Magnetic moments of MgMnGeO4 (Pnma)

The starting structure is Materials Project mp-1222069.

Method
VASP relaxed the atoms and the lattice in PBE+U, with PBE PAW potentials (O, Mg, Mn_pv, Ge_d), a 520 eV cutoff, Gaussian smearing of 0.05 eV, U = 3.9 eV on Mn d and 2×4×5 k-points along the computed cell's own vectors. r2SCAN was run once at that geometry, with no U, from the same starting spins. The spins are collinear and spin–orbit coupling is left out, so no moment has an orbital part. An atom's moment is the part within a sphere round it, so the atoms' moments needn't add up to the cell's. In a test, such moments on V to Ni lay typically 0.2 to 0.4 μB from measured ordered moments. In a test, a search of spin orders like the one below ended with antiparallel spins for three in four known antiferromagnets, and with parallel ones for seven in eight ferromagnets.

Computing times, on virtual CPUs of a shared server
Method | k-points | Work | Runs | Total CPU time
PBE+U (VASP) | 2×4×5 | 1 cell of 28 atoms, relaxed | 6 | 2.6 h
r2SCAN (VASP) | 2×4×5 | 1 cell of 28 atoms, fixed geometry | 1 | 47 min
A total includes any relaxation, mostly from another method's geometry, and further runs for band edges, spin states, other properties or references, whose cells and meshes can differ.

The PBE+U formation energy is against the pure elements, each relaxed by the same method but with no U on Mn. It includes the fitted corrections of Wang et al. (2021) that the Materials Project uses: −0.687 eV for each O and −1.668 eV for each Mn. In a test on known compounds, such values lay typically 0.05 eV per atom from measured enthalpies, and over 0.18 in one case of ten. It doesn't show whether the crystal is stable against other compounds.

Structure
The crystal is orthorhombic (Pnma). Its 28-atom cell in extended XYZ format, in Å:
28
Lattice="10.7789 0 0 0 6.2432 0 0 0 5.0094" pbc="T T T"
O 10.154 4.682 3.72
O 4.765 4.682 3.794
O 0.625 1.561 1.289
O 6.014 1.561 1.216
O 6.315 4.682 1.411
O 0.925 4.682 1.094
O 4.464 1.561 3.599
O 9.854 1.561 3.916
O 7.093 6.09 3.838
O 1.703 3.275 3.676
O 3.686 2.968 1.171
O 9.076 0.154 1.334
O 3.686 0.154 1.171
O 9.076 2.968 1.334
O 7.093 3.275 3.838
O 1.703 6.09 3.676
Mg 5.389 0 2.505
Mg 0 3.122 0
Mg 5.389 3.122 2.505
Mg 0 0 0
Mn 8.377 4.682 2.466
Mn 2.988 4.682 0.039
Mn 2.402 1.561 2.544
Mn 7.791 1.561 4.971
Ge 6.355 4.682 4.665
Ge 0.965 4.682 2.849
Ge 4.424 1.561 0.345
Ge 9.814 1.561 2.16

Spin moments in μB, in the same order of atoms:
PBE+U: 0.02 −0.02 0.02 −0.02 0.01 −0.01 0.01 −0.01 0.00 0.00 0.00 0.00 0.00 0.00 0.00 0.00 0.00 0.00 0.00 0.00 4.64 −4.64 4.64 −4.64 −0.01 0.01 −0.01 0.01
r2SCAN: 0.03 −0.03 0.03 −0.03 0.02 −0.02 0.02 −0.02 −0.01 0.01 −0.01 0.01 −0.01 0.01 −0.01 0.01 0.00 0.00 0.00 0.00 4.57 −4.57 4.57 −4.57 −0.01 0.01 −0.01 0.01

Results
Property | Method and value
Net spin moment of the 28-atom cell | PBE+U gives 0.00 μB, r2SCAN gives 0.00 μB
Formation energy | PBE+U gives −2.429 eV/atom
Volume | PBE+U gives 12.04 Å³ per atom

In PBE+U the state given has antiparallel spins that cancel, and a gap at the computed k-points. Its spins started with sizes of 5 μB on Mn. The crystal was first relaxed from a start with parallel spins, and two other patterns of signs were then tried at that geometry. The lower lay 10 meV per atom of Mn below the first state, so it was relaxed in its turn and is the one given. The first had parallel spins, with a net moment of 20.00 μB for this cell. An order that wasn't tried may lie lower. The relaxation kept the symmetry of the atoms and their starting spins. Any distortions of under 0.02 Å were then averaged out.